Orthorhombic Cu4Co6SO12 from first principles

The starting structure is that of Cd4Al6O12Te (I-43m), with Al replaced by Co, Cd replaced by Cu, and Te replaced by S.

Method
VASP relaxed the atoms and the lattice in PBE+U, with PBE PAW potentials (O, S, Co, Cu), a 520 eV cutoff, Gaussian smearing of 0.05 eV, U = 3.32 eV on Co d and 4×4×4 k-points along the computed cell's own vectors. r2SCAN was run once at that geometry, with no U, from the same starting spins. The spins are collinear and spin–orbit coupling is left out, so no moment has an orbital part. An atom's moment is the part within a sphere round it, so the atoms' moments needn't add up to the cell's. In a test, such moments on V to Ni lay typically 0.2 to 0.4 μB from measured ordered moments. In a test, a search of spin orders like the one below ended with antiparallel spins for three in four known antiferromagnets, and with parallel ones for seven in eight ferromagnets.

Computing times, on virtual CPUs of a shared Intel Xeon server
Method | k-points | Work | Runs | Total CPU time
PBE+U (VASP) | 4×4×4 | 1 cell of 23 atoms, relaxed | 22 | 31 h
r2SCAN (VASP) | 4×4×4 | 1 cell of 23 atoms, fixed geometry | 1 | 6.4 h
A total includes any relaxation, mostly from another method's geometry, and further runs for band edges, spin states, other properties or references, whose cells and meshes can differ.

In a metal, r2SCAN tends to overstate moments. The PBE+U formation energy is against the pure elements, each relaxed by the same method but with no U on Co. It includes the fitted corrections of Wang et al. (2021) that the Materials Project uses: −0.687 eV for each O and −1.638 eV for each Co. In a test on known compounds, such values lay typically 0.05 eV per atom from measured enthalpies, and over 0.18 in one case of ten. It doesn't show whether the crystal is stable against other compounds.

Structure
The crystal is orthorhombic (Fmm2). Its 23-atom cell in extended XYZ format, in Å:
23
Lattice="-4.2602 4.3301 4.3301 4.2602 -4.3006 4.3006 4.2602 4.3006 -4.3006" pbc="T T T"
O -1.05 5.388 1.082
O 3.211 -1.058 3.249
O 3.236 1.095 1.095
O 1.09 1.137 3.292
O 5.276 1.081 -1.081
O -1.024 3.235 3.235
O 3.211 3.249 -1.058
O -1.05 1.082 5.388
O 5.351 1.038 3.193
O 5.351 3.193 1.038
O 1.09 3.292 1.137
O 5.276 -1.081 1.081
S 0.042 0 0
Co -0.032 2.177 4.35
Co 4.228 2.153 -0.02
Co 2.144 0.015 4.315
Co 2.144 4.315 0.015
Co 4.228 -0.02 2.153
Co -0.032 4.35 2.177
Cu 1.252 1.334 1.334
Cu 7.224 1.286 -1.286
Cu 7.224 -1.286 1.286
Cu 5.513 2.996 2.996

Spin moments in μB, in the same order of atoms:
PBE+U: 0.07 0.07 0.00 −0.30 0.00 0.00 −0.07 −0.07 0.31 −0.30 0.31 0.00 0.00 −2.80 −2.80 −2.81 2.81 2.80 2.80 0.00 0.00 0.00 0.00
r2SCAN: −0.11 −0.11 0.00 0.41 0.00 0.00 0.11 0.11 −0.41 0.41 −0.41 0.00 0.00 2.76 2.76 2.69 −2.69 −2.76 −2.76 0.00 0.00 0.00 0.00

Results
Net spin moment of the 23-atom cell: PBE+U gives 0.02 μB, r2SCAN gives 0.00 μB
Formation energy: PBE+U gives −0.948 eV/atom
Volume: PBE+U gives 13.80 Å³ per atom

In PBE+U the state given has antiparallel spins that cancel, and no gap or one of under 0.1 eV. Its spins started with sizes of 0.6 μB on Co. The crystal was first relaxed from a start with parallel spins, and two other patterns of signs were then tried at that geometry. The lower lay 92 meV per atom of Co below the first state, so it was relaxed in its turn and is the one given. The first had parallel spins, with a net moment of 20.00 μB for this cell. An order that wasn't tried may lie lower. The relaxation kept the symmetry of the atoms and their starting spins. Any distortions of under 0.02 Å were then averaged out. The crystal started in the space group I-43m and ended in Fmm2. That change may belong to this one state at 0 K, and need not be seen in a sample.